Relaxed structures: InGaSe2

One point defect at a time was put into a sheet of strained InGaSe2: Se vacancy (next to 3 Ga); Se vacancy (next to 3 In). The perfect cell has 36 atoms. Its lattice was held, and the atoms relaxed.

A sheet of InGaSe2, under +2% of biaxial strain in its plane, relaxed in PBEsol (GPAW):
36
Lattice="11.8166 0 0 -5.9083 10.2335 0 0 0 18.1146" pbc="T T F"
Se 1.969 1.137 6.545
Se 5.908 1.137 6.545
Se 9.847 1.137 6.545
Se 0 4.548 6.545
Se 3.939 4.548 6.545
Se 7.878 4.548 6.545
Se -1.969 7.959 6.545
Se 1.969 7.959 6.545
Se 5.908 7.959 6.545
Ga 0 2.274 7.649
Ga 3.939 2.274 7.649
Ga 7.878 2.274 7.649
Ga -1.969 5.685 7.649
Ga 1.969 5.685 7.649
Ga 5.908 5.685 7.649
Ga -3.939 9.096 7.649
Ga 0 9.096 7.649
Ga 3.939 9.096 7.649
In 0 2.274 10.254
In 3.939 2.274 10.254
In 7.878 2.274 10.254
In -1.969 5.685 10.254
In 1.969 5.685 10.254
In 5.908 5.685 10.254
In -3.939 9.096 10.254
In 0 9.096 10.254
In 3.939 9.096 10.254
Se 1.969 1.137 11.563
Se 5.908 1.137 11.563
Se 9.847 1.137 11.563
Se 0 4.548 11.563
Se 3.939 4.548 11.563
Se 7.878 4.548 11.563
Se -1.969 7.959 11.563
Se 1.969 7.959 11.563
Se 5.908 7.959 11.563

A neutral Se vacancy (next to 3 Ga) in a sheet of InGaSe2, under +2% of biaxial strain in its plane, 36-atom cell, relaxed in PBEsol (GPAW):
35
Lattice="11.8166 0 0 -5.9083 10.2335 0 0 0 18.1146" pbc="T T F"
Se 7.878 4.548 6.539
Se 1.969 7.959 6.504
Se 5.84 1.149 6.58
Se 9.915 1.149 6.58
Se 0.023 4.483 6.58
Se 3.915 4.483 6.58
Se -2.014 8.012 6.58
Se 5.953 8.012 6.58
Ga 7.878 2.272 7.63
Ga -1.967 5.686 7.63
Ga 1.969 5.688 7.618
Ga 5.906 5.686 7.63
Ga 0.002 9.095 7.618
Ga 3.937 9.095 7.618
Ga 0.197 2.16 7.657
Ga 3.741 2.16 7.657
Ga -3.939 9.324 7.657
In 7.878 2.274 10.233
In -1.969 5.685 10.233
In 1.969 5.715 10.22
In 5.908 5.685 10.233
In 0.026 9.082 10.22
In 3.913 9.082 10.22
In 0.07 2.234 10.303
In 3.869 2.234 10.303
In -3.939 9.177 10.303
Se 5.906 1.127 11.529
Se 9.849 1.127 11.529
Se 7.878 4.548 11.54
Se 0.01 4.552 11.529
Se 3.929 4.552 11.529
Se -1.962 7.966 11.529
Se 5.901 7.966 11.529
Se 1.969 7.959 11.579
Se 1.969 1.137 11.746

A neutral Se vacancy (next to 3 In) in a sheet of InGaSe2, under +2% of biaxial strain in its plane, 36-atom cell, relaxed in PBEsol (GPAW):
35
Lattice="11.8166 0 0 -5.9083 10.2335 0 0 0 18.1146" pbc="T T F"
Se 1.969 1.137 6.381
Se 1.969 7.959 6.526
Se 5.909 1.132 6.581
Se 9.846 1.132 6.581
Se 7.878 4.548 6.589
Se 0.003 4.552 6.581
Se 3.935 4.552 6.581
Se -1.965 7.961 6.581
Se 5.904 7.961 6.581
Ga 0.062 2.238 7.614
Ga 3.877 2.238 7.614
Ga -3.939 9.168 7.614
Ga 7.878 2.269 7.681
Ga -1.965 5.688 7.681
Ga 1.969 5.709 7.665
Ga 5.904 5.688 7.681
Ga 0.021 9.084 7.665
Ga 3.918 9.084 7.665
In 0.301 2.1 10.236
In 3.638 2.1 10.236
In -3.939 9.444 10.236
In 7.878 2.277 10.289
In -1.972 5.684 10.289
In 1.969 5.699 10.269
In 5.91 5.684 10.289
In 0.012 9.089 10.269
In 3.927 9.089 10.269
Se 5.792 1.159 11.511
Se 9.964 1.159 11.511
Se 0.039 4.436 11.511
Se 3.9 4.436 11.511
Se -2.047 8.049 11.511
Se 5.986 8.049 11.511
Se 7.878 4.548 11.604
Se 1.969 7.959 11.613
